Crystal record: Cr2Ni3 (I4/mmm)

Cr2Ni3 was built from Cr2Rh3 (I4/mmm) by replacing Rh by Ni.

Method
VASP relaxed the cell in PBEsol, with PBE PAW potentials (Cr_pv, Ni), a 500 eV cutoff, Gaussian smearing of 0.1 eV. A copy was also relaxed with the machine-learned potential SevenNet-l3i5 and r2SCAN (VASP).

Computing times, on virtual CPUs of a shared Intel Xeon server
Method | k-points | One run
PBEsol (VASP) | 14×14×14 | 3 min on 1 CPU
r2SCAN (VASP) | 14×14×14 | 1.7 min on 6 CPUs
SevenNet-l3i5 | n/a | under 1 s on 1 CPU
One run is the wall time to compute the 5-atom cell from scratch, at fixed geometry with those k-points, plus any analysis of its bands, orbitals and charges, which differs between methods.

The properties listed below are for a state with no moment on Cr or Ni. Bulk Cr2Ni3 was computed without spin, since parallel spins gain little or nothing in it. At its relaxed geometry under PBEsol, an antiparallel start keeps its moments and ends about 10 meV per magnetic atom lower, which may be the k-mesh's error, so whether it is magnetic is left open. The density of states is a broadened average over interpolated bands, and can be 20% or more from the value at the Fermi level itself.

Structure
The crystal is tetragonal, I4/mmm (No. 139), with a = 2.419 Å, c = 18.063 Å. Its sites are Cr 4e (0, 0, 0.3981); Ni 2a (0, 0, 0), 4e (0, 0, 0.2000).

Properties
Property | PBEsol | SevenNet-l3i5 | r2SCAN
Formation energy (eV/atom) | 0.009 | −0.049 | 0.183
Volume per atom (Å³) | 10.57 | 10.89 | 10.65
Bulk modulus (GPa) | n/a | 236 | n/a
Density of states at E_F (states/eV per atom) | 1.26 | n/a | 1.18

It has no band gap in PBEsol, and the states at the Fermi level are mainly Ni d and Cr d.

Stability
At 0 K, SevenNet-l3i5 finds no imaginary vibration in a supercell of 80 atoms.